Relaxed structures: Y3Pt2AgIn3

Films of Y3Pt2AgIn3 with (10-10) faces were cut to different thicknesses. Each has the bulk's composition, and bare surfaces. Indices refer to the conventional cell of the ordered crystal (P-62m). The in-plane lattice was held at the bulk's, and all atoms relaxed.

Y3Pt2AgIn3 (P-62m), relaxed in PBEsol:
{"group": "P-62m", "cell": {"a": 7.68, "c": 3.774}, "sites": [["Ag", "1a", 0, 0, 0], ["In", "3g", 0, 0.2659, 0.5], ["Pt", "2d", "1/3", "2/3", 0.5], ["Y", "3f", 0, 0.5888, 0]]}

Y3Pt2AgIn3 (P-62m), relaxed in r2SCAN+rVV10+SOC:
{"group": "P-62m", "cell": {"a": 7.707, "c": 3.794}, "sites": [["Ag", "1a", 0, 0, 0], ["In", "3g", 0, 0.266, 0.5], ["Pt", "2d", "1/3", "2/3", 0.5], ["Y", "3f", 0, 0.5887, 0]]}

The (10-10) surface of Y3Pt2AgIn3 (P-62m), 6.7 Å film, relaxed in r2SCAN:
9
Lattice="7.7459 0 0 0 3.816 0 0 0 18.4737" pbc="T T F"
Y 5.647 0 6.681
In 2.811 1.908 7.071
Pt 0.007 1.908 7.241
Y 0.683 0 9.237
Ag 3.725 0 9.237
In 5.775 1.908 9.237
Pt 0.007 1.908 11.233
In 2.811 1.908 11.402
Y 5.647 0 11.793

The (10-10) surface of Y3Pt2AgIn3 (P-62m), 6.7 Å film, relaxed in PBEsol:
9
Lattice="7.6794 0 0 0 3.7747 0 0 0 18.4737" pbc="T T F"
Y 5.611 0 6.699
In 2.786 1.887 7.121
Pt 0.002 1.887 7.246
Y 0.665 0 9.237
Ag 3.693 0 9.237
In 5.722 1.887 9.237
Pt 0.002 1.887 11.228
In 2.786 1.887 11.353
Y 5.611 0 11.774

The (10-10) surface of Y3Pt2AgIn3 (P-62m), 6.7 Å film, relaxed in r2SCAN+rVV10+SOC:
9
Lattice="7.7061 0 0 0 3.7955 0 0 0 18.4737" pbc="T T F"
Y 5.62 0 6.674
In 2.789 1.898 7.091
Pt 0.001 1.898 7.24
Y 0.685 0 9.237
Ag 3.715 0 9.237
In 5.753 1.898 9.237
Pt 0.001 1.898 11.233
In 2.789 1.898 11.383
Y 5.62 0 11.8

The (10-10) surface of Y3Pt2AgIn3 (P-62m), 13.3 Å film, relaxed in r2SCAN:
18
Lattice="7.7459 0 0 0 3.816 0 0 0 25.1245" pbc="T T F"
Y 5.707 0 6.669
In 2.849 1.908 6.93
Pt 0.052 1.908 7.233
Ag 3.765 0 9.093
Y 0.658 0 9.265
In 5.826 1.908 9.296
In 2.844 1.908 10.97
Pt 7.732 1.908 11.439
Y 5.424 0 11.973
Y 1.551 0 13.151
Pt 3.859 1.908 13.686
In 6.717 1.908 14.155
In 1.954 1.908 15.829
Y 4.531 0 15.86
Ag 7.638 0 16.031
Pt 3.925 1.908 17.892
In 6.722 1.908 18.194
Y 1.834 0 18.456

The (10-10) surface of Y3Pt2AgIn3 (P-62m), 13.3 Å film, relaxed in PBEsol:
18
Lattice="7.6794 0 0 0 3.7747 0 0 0 25.1245" pbc="T T F"
Y 5.672 0 6.716
In 2.824 1.887 7.004
Pt 0.048 1.887 7.272
Ag 3.736 0 9.125
Y 0.653 0 9.294
In 5.779 1.887 9.321
In 2.812 1.887 10.983
Pt 7.662 1.887 11.454
Y 5.373 0 11.972
Y 1.534 0 13.153
Pt 3.822 1.887 13.67
In 6.651 1.887 14.141
Y 4.492 0 15.831
In 1.939 1.887 15.803
Ag 7.576 0 15.999
Pt 3.888 1.887 17.853
In 6.663 1.887 18.121
Y 1.832 0 18.408

The (10-10) surface of Y3Pt2AgIn3 (P-62m), 13.3 Å film, relaxed in r2SCAN+rVV10+SOC:
18
Lattice="7.7061 0 0 0 3.7955 0 0 0 25.1245" pbc="T T F"
Y 5.679 0 6.67
In 2.817 1.898 6.979
Pt 0.037 1.898 7.248
Ag 3.757 0 9.112
Y 0.667 0 9.273
In 5.807 1.898 9.307
In 2.828 1.898 10.98
Pt 7.691 1.898 11.448
Y 5.394 0 11.972
Y 1.541 0 13.152
Pt 3.838 1.898 13.677
In 6.681 1.898 14.144
In 1.954 1.898 15.817
Y 4.52 0 15.851
Ag 7.61 0 16.012
Pt 3.89 1.898 17.876
In 6.67 1.898 18.145
Y 1.826 0 18.454

The (10-10) surface of Y3Pt2AgIn3 (P-62m), 20.0 Å film, relaxed in r2SCAN:
27
Lattice="7.7459 0 0 0 3.816 0 0 0 31.7753" pbc="T T F"
Y 5.728 0 6.637
In 2.861 1.908 6.893
Pt 0.069 1.908 7.197
Ag 3.779 0 9.066
Y 0.667 0 9.239
In 5.842 1.908 9.263
In 2.842 1.908 10.936
Pt 7.734 1.908 11.411
Y 5.426 0 11.944
Y 1.574 0 13.125
Pt 3.859 1.908 13.656
In 6.702 1.908 14.097
Y 4.531 0 15.888
Ag 7.718 0 15.888
In 2.027 1.908 15.888
In 6.702 1.908 17.678
Pt 3.859 1.908 18.119
Y 1.574 0 18.65
Y 5.426 0 19.831
Pt 7.734 1.908 20.364
In 2.842 1.908 20.839
Y 0.667 0 22.537
In 5.842 1.908 22.513
Ag 3.779 0 22.709
Pt 0.069 1.908 24.578
In 2.861 1.908 24.882
Y 5.728 0 25.139

The (10-10) surface of Y3Pt2AgIn3 (P-62m), 20.0 Å film, relaxed in PBEsol:
27
Lattice="7.6794 0 0 0 3.7747 0 0 0 31.7753" pbc="T T F"
Y 5.692 0 6.71
In 2.836 1.887 6.999
Pt 0.063 1.887 7.265
Ag 3.75 0 9.126
Y 0.662 0 9.295
In 5.794 1.887 9.319
In 2.814 1.887 10.98
Pt 7.665 1.887 11.455
Y 5.375 0 11.973
Y 1.558 0 13.155
Pt 3.824 1.887 13.675
In 6.641 1.887 14.113
Y 4.497 0 15.888
Ag 7.652 0 15.888
In 2.012 1.887 15.888
In 6.641 1.887 17.662
Pt 3.824 1.887 18.1
Y 1.558 0 18.621
Y 5.375 0 19.802
Pt 7.665 1.887 20.32
In 2.814 1.887 20.796
Y 0.662 0 22.48
In 5.794 1.887 22.457
Ag 3.75 0 22.649
Pt 0.063 1.887 24.511
In 2.836 1.887 24.776
Y 5.692 0 25.065

The (10-10) surface of Y3Pt2AgIn3 (P-62m), 20.0 Å film, relaxed in r2SCAN+rVV10+SOC:
27
Lattice="7.7061 0 0 0 3.7955 0 0 0 31.7753" pbc="T T F"
Y 5.698 0 6.656
In 2.829 1.898 6.961
Pt 0.053 1.898 7.233
Ag 3.768 0 9.101
Y 0.674 0 9.265
In 5.82 1.898 9.292
In 2.83 1.898 10.965
Pt 7.694 1.898 11.438
Y 5.396 0 11.958
Y 1.566 0 13.142
Pt 3.839 1.898 13.667
In 6.666 1.898 14.106
Y 4.516 0 15.888
Ag 7.682 0 15.888
In 2.023 1.898 15.888
In 6.666 1.898 17.669
Pt 3.839 1.898 18.109
Y 1.566 0 18.633
Y 5.396 0 19.817
Pt 7.694 1.898 20.337
In 2.83 1.898 20.811
Y 0.674 0 22.511
In 5.82 1.898 22.483
Ag 3.768 0 22.675
Pt 0.053 1.898 24.543
In 2.829 1.898 24.814
Y 5.698 0 25.119
